Relaxed structures: U3Si

Biaxial strain was applied to U3Si in the (100) plane. Positive strain is tensile. The atoms and the rest of the lattice relaxed, so that the only stress is the imposed one.

U3Si (I4/mcm), +1.2% biaxial strain in the (100) plane, relaxed in r2SCAN:
{"group": "Ibam", "cell": {"a": 5.913, "b": 6.027, "c": 8.637}, "sites": [["Si", "4a", 0, 0, 0.25], ["U", "4b", 0, 0.5, 0.25], ["U", "8j", 0.2189, 0.2813, 0]]}

U3Si (I4/mcm), +1.2% biaxial strain in the (100) plane, relaxed in PBEsol:
{"group": "Ibam", "cell": {"a": 5.865, "b": 5.98, "c": 8.521}, "sites": [["Si", "4a", 0, 0, 0.25], ["U", "4b", 0, 0.5, 0.25], ["U", "8j", 0.2181, 0.2821, 0.5]]}

U3Si (I4/mcm), +3.6% biaxial strain in the (100) plane, relaxed in r2SCAN:
{"group": "Ibam", "cell": {"a": 5.84, "b": 6.17, "c": 8.842}, "sites": [["Si", "4a", 0, 0, 0.25], ["U", "4b", 0, 0.5, 0.25], ["U", "8j", 0.2181, 0.283, 0.5]]}

U3Si (I4/mcm), +3.6% biaxial strain in the (100) plane, relaxed in PBEsol:
{"group": "Ibam", "cell": {"a": 5.78, "b": 6.122, "c": 8.723}, "sites": [["Si", "4a", 0, 0, 0.25], ["U", "4b", 0, 0.5, 0.25], ["U", "8j", 0.2149, 0.2863, 0.5]]}

U3Si (I4/mcm), +3.6% biaxial strain in the (100) plane, other dimensions held, relaxed in r2SCAN:
{"group": "Ibam", "cell": {"a": 5.956, "b": 6.17, "c": 8.842}, "sites": [["Si", "4a", 0, 0, 0.25], ["U", "4b", 0, 0.5, 0.25], ["U", "8j", 0.2198, 0.2807, 0.5]]}

U3Si (I4/mcm), +3.6% biaxial strain in the (100) plane, other dimensions held, relaxed in PBEsol:
{"group": "Ibam", "cell": {"a": 5.909, "b": 6.122, "c": 8.723}, "sites": [["Si", "4a", 0, 0, 0.25], ["U", "4b", 0, 0.5, 0.25], ["U", "8j", 0.2176, 0.283, 0.5]]}
